Cubic TiV2Cr from first principles

TiV2Cr was derived from TiV2Mo (Fm-3m) by replacing Mo by Cr.

How was it computed?
We optimised the atoms and lattice with plane-wave r2SCAN in our DFT code, keeping the symmetry. For comparison we relaxed it with the hybrid HSE06 (our DFT code) and PBEsol (our DFT code).

Computing times, on virtual CPUs of a shared AMD EPYC server
Method | k-points | One run
r2SCAN (our DFT code) | 11×11×11 | 22 s on 1 CPU
r2SCAN (VASP) | 11×11×11 | not given
PBEsol (our DFT code) | 11×11×11 | 14 s on 1 CPU
r2SCAN+SOC (VASP) | 11×11×11 | not given
LAK (VASP) | 11×11×11 | not given
MS0 (VASP) | 11×11×11 | not given
HISS (our DFT code) | 9×9×9 | 27 s on 4 CPUs
HSE06 (our DFT code) | 9×9×9 | 25 s on 4 CPUs
RPA@r2SCAN (VASP) | n/a | not given
One run is the wall time to compute the 4-atom cell from scratch, at fixed geometry with those k-points, plus any analysis of its bands, orbitals and charges, which differs between methods. The RPA's time for a cell covers about twenty starts of its program, on the primitive cell and several k-meshes, which count as one run.

r2SCAN: This metal's shear constants change too much with the k-mesh or smearing to give. The properties listed below are for a state with no moment on Cr. HSE06 tends to make a metal's bands too wide and its moments too large, so a GGA is often nearer to measurement. The density of states is a broadened average over interpolated bands, and can be 20% or more from the value at the Fermi level itself.

Where are the atoms?
data_TiV2Cr
_symmetry_space_group_name_H-M 'Fm-3m'
_symmetry_Int_Tables_number 225
_cell_length_a 5.991
_cell_length_b 5.991
_cell_length_c 5.991
_cell_angle_alpha 90
_cell_angle_beta 90
_cell_angle_gamma 90
loop_
_atom_site_label
_atom_site_fract_x
_atom_site_fract_y
_atom_site_fract_z
Ti1 0 0 0
V1 0.25 0.25 0.25
Cr1 0 0 0.5

What does the calculation predict?
Property | r2SCAN | HSE06 | PBEsol
Formation energy (eV/atom) | 0.144 | 0.388 | 0.058
Volume per atom (Å³) | 13.44 | 13.26 | 13.12
Bulk modulus (GPa) | 184 | n/a | 187
Density of states at E_F (states/eV per atom) | 1.60 | 1.29 | 1.66
Shear modulus (GPa) | n/a | n/a | 33
Debye temperature from elasticity (K) | n/a | n/a | 325

It has no band gap in r2SCAN, and the states at the Fermi level are mainly V d and Ti d. It has none in HISS or HSE06 either.

What is known of its stability?
At 0 K, PBEsol finds no imaginary vibration at the zone centre, though the hybrid HISS in our DFT code finds it unstable against strain. In r2SCAN it is unstable against its elements. The RPA's numerical error is about 5 meV per atom in a crystal with a clear gap and 15 in one without, or at times three times that, so it doesn't resolve smaller differences. Its formation energies count from magnetic elements whose own energies can be 0.1 to 0.2 eV per atom off. In RPA@r2SCAN (VASP), at the r2SCAN geometry, this crystal's formation energy from the elements is 0.050 eV/atom.